Relaxed structures: MgHgZn3S5

In MgHgZn3S5, every S atom was replaced by Se or Te. Each began in the structure of MgHgZn3S5, and the atoms and the lattice relaxed within its symmetry.

MgHgZn3S5 (R3m), relaxed in HSE06:
{"group": "R3m", "cell": {"a": 3.932, "c": 48.5}, "sites": [["Hg", "3a", 0, 0, 0.7352], ["Mg", "3a", 0, 0, 0.2656], ["S", "3a", 0, 0, 0.0463], ["S", "3a", 0, 0, 0.3162], ["S", "3a", 0, 0, 0.5177], ["S", "3a", 0, 0, 0.7873], ["S", "3a", 0, 0, 0.9147], ["Zn", "3a", 0, 0, 0.4692], ["Zn", "3a", 0, 0, 0.8663], ["Zn", "3a", 0, 0, 0.9981]]}

MgHgZn3Se5 (R3m), relaxed in HSE06:
{"group": "R3m", "cell": {"a": 4.128, "c": 50.872}, "sites": [["Hg", "3a", 0, 0, 0.265], ["Mg", "3a", 0, 0, 0.7343], ["Se", "3a", 0, 0, 0.0853], ["Se", "3a", 0, 0, 0.2131], ["Se", "3a", 0, 0, 0.4825], ["Se", "3a", 0, 0, 0.6835], ["Se", "3a", 0, 0, 0.9532], ["Zn", "3a", 0, 0, 0.0015], ["Zn", "3a", 0, 0, 0.1339], ["Zn", "3a", 0, 0, 0.5312]]}

MgHgZn3Te5 (R3m), relaxed in HSE06:
{"group": "R3m", "cell": {"a": 4.443, "c": 54.754}, "sites": [["Hg", "3a", 0, 0, 0.7347], ["Mg", "3a", 0, 0, 0.2662], ["Te", "3a", 0, 0, 0.0479], ["Te", "3a", 0, 0, 0.3174], ["Te", "3a", 0, 0, 0.5169], ["Te", "3a", 0, 0, 0.7861], ["Te", "3a", 0, 0, 0.9143], ["Zn", "3a", 0, 0, 0.4681], ["Zn", "3a", 0, 0, 0.8657], ["Zn", "3a", 0, 0, 0.9995]]}

MgHgZn3Se5 (R3m), held on the lattice of MgHgZn3S5, relaxed in HSE06:
{"group": "R3m", "cell": {"a": 3.932, "c": 48.5}, "sites": [["Hg", "3a", 0, 0, 0.2642], ["Mg", "3a", 0, 0, 0.7342], ["Se", "3a", 0, 0, 0.0853], ["Se", "3a", 0, 0, 0.2124], ["Se", "3a", 0, 0, 0.4821], ["Se", "3a", 0, 0, 0.6838], ["Se", "3a", 0, 0, 0.954], ["Zn", "3a", 0, 0, 0.0024], ["Zn", "3a", 0, 0, 0.1339], ["Zn", "3a", 0, 0, 0.531]]}

MgHgZn3Se5 (R3m), held on the lattice of MgHgZn3S5, relaxed in PBEsol:
{"group": "R3m", "cell": {"a": 3.888, "c": 48.158}, "sites": [["Hg", "3a", 0, 0, 0.7362], ["Mg", "3a", 0, 0, 0.2659], ["Se", "3a", 0, 0, 0.0458], ["Se", "3a", 0, 0, 0.3164], ["Se", "3a", 0, 0, 0.5178], ["Se", "3a", 0, 0, 0.7879], ["Se", "3a", 0, 0, 0.9142], ["Zn", "3a", 0, 0, 0.4691], ["Zn", "3a", 0, 0, 0.8658], ["Zn", "3a", 0, 0, 0.9976]]}

MgHgZn3Se5 (R3m), held on the lattice of MgHgZn3S5, relaxed in r2SCAN:
{"group": "R3m", "cell": {"a": 3.909, "c": 48.478}, "sites": [["Hg", "3a", 0, 0, 0.7362], ["Mg", "3a", 0, 0, 0.2657], ["Se", "3a", 0, 0, 0.0456], ["Se", "3a", 0, 0, 0.3161], ["Se", "3a", 0, 0, 0.5178], ["Se", "3a", 0, 0, 0.7879], ["Se", "3a", 0, 0, 0.9144], ["Zn", "3a", 0, 0, 0.4692], ["Zn", "3a", 0, 0, 0.8661], ["Zn", "3a", 0, 0, 0.9975]]}
